Relaxed structures: Pt3TiTeSe7

Sheets with different numbers of layers were taken from layered Pt3TiTeSe7, stacked as in the bulk. Each sheet stands free in vacuum, and its atoms and in-plane lattice relaxed.

Pt3TiTeSe7 (Cm), relaxed in rVV10 (our DFT code):
{"group": "Cm", "cell": {"a": 11.364, "b": 7.569, "c": 8.474, "beta": 130.23}, "sites": [["Pt", "2a", 0.0062, 0.5, 0.0094], ["Pt", "4b", 0.2557, 0.2546, 0.5125], ["Se", "2a", 0.1846, 0.5, 0.6632], ["Se", "2a", 0.2224, 0, 0.6797], ["Se", "2a", 0.2892, 0.5, 0.3389], ["Se", "4b", 0.0475, 0.2536, 0.8358], ["Se", "4b", 0.4711, 0.2541, 0.1787], ["Te", "2a", 0.2866, 0, 0.3181], ["Ti", "2a", 0.4624, 0.5, 0.9366]]}

Pt3TiTeSe7 (Cm), relaxed in r2SCAN+rVV10 (our DFT code):
{"group": "Cm", "cell": {"a": 11.764, "b": 7.385, "c": 8.481, "beta": 131.91}, "sites": [["Pt", "2a", 0.006, 0.5, 0.0083], ["Pt", "4b", 0.2552, 0.2548, 0.5123], ["Se", "2a", 0.1906, 0.5, 0.6634], ["Se", "2a", 0.2282, 0, 0.6801], ["Se", "2a", 0.2824, 0.5, 0.3378], ["Se", "4b", 0.0403, 0.2558, 0.8323], ["Se", "4b", 0.4773, 0.2515, 0.1802], ["Te", "2a", 0.2834, 0, 0.322], ["Ti", "2a", 0.464, 0.5, 0.9387]]}

Pt3TiTeSe7 (Cm), relaxed in optB88-vdW (CP2K):
{"group": "Cm", "cell": {"a": 11.621, "b": 7.511, "c": 8.518, "beta": 131.07}, "sites": [["Pt", "2a", 0.0059, 0.5, 0.0087], ["Pt", "4b", 0.2552, 0.2551, 0.5129], ["Se", "2a", 0.1883, 0.5, 0.6641], ["Se", "2a", 0.2246, 0, 0.6801], ["Se", "2a", 0.2861, 0.5, 0.3386], ["Se", "4b", 0.0437, 0.2539, 0.834], ["Se", "4b", 0.4735, 0.2538, 0.1787], ["Te", "2a", 0.2867, 0, 0.3195], ["Ti", "2a", 0.4636, 0.5, 0.9379]]}

A sheet of Pt3TiTeSe7 (Cm), 1 layer, relaxed in r2SCAN+D3(BJ) (our DFT code):
12
Lattice="7.277 -0.0165 0 -3.5823 6.3342 0 0 0 16.1388" pbc="T T F"
Se 0.063 2.135 6.491
Se 1.865 5.216 6.491
Te -1.77 5.274 6.507
Se 3.711 2.069 6.633
Pt 1.885 3.137 7.942
Ti 6.953 0.173 8.028
Pt -1.744 3.096 7.988
Pt 0.141 6.319 7.988
Se 1.864 1.029 9.308
Se 0.079 4.193 9.298
Se 3.712 4.189 9.308
Se 5.409 1.076 9.658

A sheet of Pt3TiTeSe7 (Cm), 1 layer, relaxed in rVV10 (our DFT code):
12
Lattice="7.403 -0.0157 0 -3.6435 6.4444 0 0 0 16.1388" pbc="T T F"
Se 0.067 2.159 6.46
Se 1.911 5.312 6.46
Te -1.81 5.372 6.478
Se 3.776 2.105 6.603
Pt 1.92 3.191 7.945
Ti 7.062 0.184 8.025
Pt -1.772 3.15 7.989
Pt 0.145 6.429 7.989
Se 1.885 1.038 9.335
Se 0.081 4.266 9.329
Se 3.779 4.277 9.335
Se 5.513 1.09 9.692

A sheet of Pt3TiTeSe7 (Cm), 1 layer, relaxed in r2SCAN+rVV10 (our DFT code):
12
Lattice="7.2721 -0.0159 0 -3.5794 6.3302 0 0 0 16.1388" pbc="T T F"
Se 0.063 2.135 6.49
Se 1.863 5.212 6.49
Te -1.768 5.271 6.509
Se 3.71 2.067 6.632
Pt 1.884 3.135 7.942
Ti 6.947 0.174 8.028
Pt -1.742 3.093 7.989
Pt 0.143 6.316 7.989
Se 1.863 1.028 9.308
Se 0.079 4.19 9.298
Se 3.71 4.186 9.308
Se 5.404 1.077 9.658

A sheet of Pt3TiTeSe7 (Cm), 1 layer, relaxed in optB88-vdW (CP2K):
12
Lattice="7.3621 -0.0162 0 -3.6238 6.4085 0 0 0 16.1388" pbc="T T F"
Se 0.063 2.147 6.467
Te -1.798 5.341 6.46
Se 1.898 5.285 6.467
Se 3.757 2.092 6.605
Pt 1.907 3.174 7.945
Ti 7.031 0.178 8.026
Pt -1.762 3.128 7.993
Pt 0.148 6.394 7.993
Se 1.872 1.033 9.335
Se 0.08 4.242 9.332
Se 3.756 4.254 9.335
Se 5.478 1.085 9.682

A sheet of Pt3TiTeSe7 (Cm), 2 layers, relaxed in r2SCAN+D3(BJ) (our DFT code):
24
Lattice="7.2895 -0.0091 0 -3.5821 6.3487 0 0 0 21.8083" pbc="T T F"
Se 0.077 2.146 6.37
Se 1.875 5.22 6.37
Te -1.759 5.282 6.366
Se 3.725 2.075 6.514
Pt 1.899 3.143 7.832
Ti 6.972 0.176 7.878
Pt -1.736 3.105 7.861
Pt 0.151 6.33 7.861
Se 1.866 1.022 9.18
Se 0.083 4.205 9.173
Se 3.731 4.213 9.18
Se 5.423 1.082 9.491
Se -0.122 2.162 12.295
Te 3.484 2.216 12.34
Se 1.764 5.386 12.295
Se -1.869 5.347 12.424
Pt 7.17 0.061 13.725
Pt 3.53 0.016 13.779
Pt 5.425 3.255 13.779
Ti 1.362 3.458 13.851
Se 1.706 1.123 15.098
Se 5.358 1.12 15.08
Se 3.565 4.302 15.098
Se -0.176 4.357 15.472

A sheet of Pt3TiTeSe7 (Cm), 2 layers, relaxed in rVV10 (our DFT code):
24
Lattice="7.4448 -0.0087 0 -3.6578 6.4843 0 0 0 21.8083" pbc="T T F"
Se 0.074 2.192 6.431
Se 1.913 5.336 6.431
Te -1.813 5.405 6.425
Se 3.799 2.124 6.576
Ti 7.1 0.193 7.934
Pt 1.935 3.214 7.929
Pt -1.78 3.178 7.952
Pt 0.144 6.469 7.952
Se 1.881 1.035 9.288
Se 0.074 4.302 9.291
Se 3.807 4.329 9.288
Se 5.546 1.102 9.592
Se -0.086 2.213 12.194
Te 3.548 2.27 12.232
Se 1.816 5.465 12.194
Se -1.898 5.455 12.306
Pt 7.334 0.056 13.636
Pt 3.616 0.012 13.682
Pt 5.549 3.319 13.682
Ti 1.389 3.533 13.799
Se 5.479 1.141 15.012
Se 1.756 1.156 15.032
Se 3.641 4.379 15.032
Se -0.173 4.446 15.424

A sheet of Pt3TiTeSe7 (Cm), 2 layers, relaxed in r2SCAN+rVV10 (our DFT code):
24
Lattice="7.2876 -0.0092 0 -3.5812 6.347 0 0 0 21.8083" pbc="T T F"
Se 0.079 2.146 6.346
Se 1.875 5.217 6.346
Te -1.757 5.28 6.346
Se 3.726 2.073 6.49
Pt -1.734 3.102 7.838
Pt 1.9 3.142 7.807
Pt 0.153 6.328 7.838
Ti 6.97 0.176 7.857
Se 1.867 1.021 9.158
Se 0.085 4.203 9.152
Se 3.732 4.21 9.158
Se 5.421 1.082 9.473
Se -0.124 2.161 12.316
Se 1.762 5.387 12.316
Te 3.485 2.215 12.36
Se -1.87 5.346 12.446
Pt 7.167 0.061 13.749
Pt 3.528 0.016 13.803
Pt 5.422 3.255 13.803
Ti 1.359 3.458 13.873
Se 1.704 1.123 15.121
Se 5.356 1.12 15.104
Se 3.563 4.302 15.121
Se -0.179 4.358 15.494

A sheet of Pt3TiTeSe7 (Cm), 2 layers, relaxed in optB88-vdW (CP2K):
24
Lattice="7.3953 -0.01 0 -3.6346 6.4404 0 0 0 21.8083" pbc="T T F"
Te -1.798 5.366 6.332
Se 0.072 2.171 6.361
Se 1.904 5.303 6.361
Se 3.776 2.106 6.501
Pt 1.922 3.191 7.85
Ti 7.064 0.184 7.873
Pt -1.765 3.149 7.878
Pt 0.151 6.425 7.878
Se 1.872 1.028 9.214
Se 0.077 4.27 9.218
Se 3.782 4.295 9.214
Se 5.507 1.094 9.518
Se -0.101 2.2 12.268
Te 3.53 2.25 12.285
Se 1.794 5.44 12.268
Se -1.889 5.42 12.385
Pt 7.28 0.058 13.714
Pt 3.59 0.008 13.768
Pt 5.514 3.298 13.768
Ti 1.382 3.507 13.858
Se 5.441 1.133 15.096
Se 1.737 1.151 15.11
Se 3.609 4.352 15.11
Se -0.175 4.418 15.485
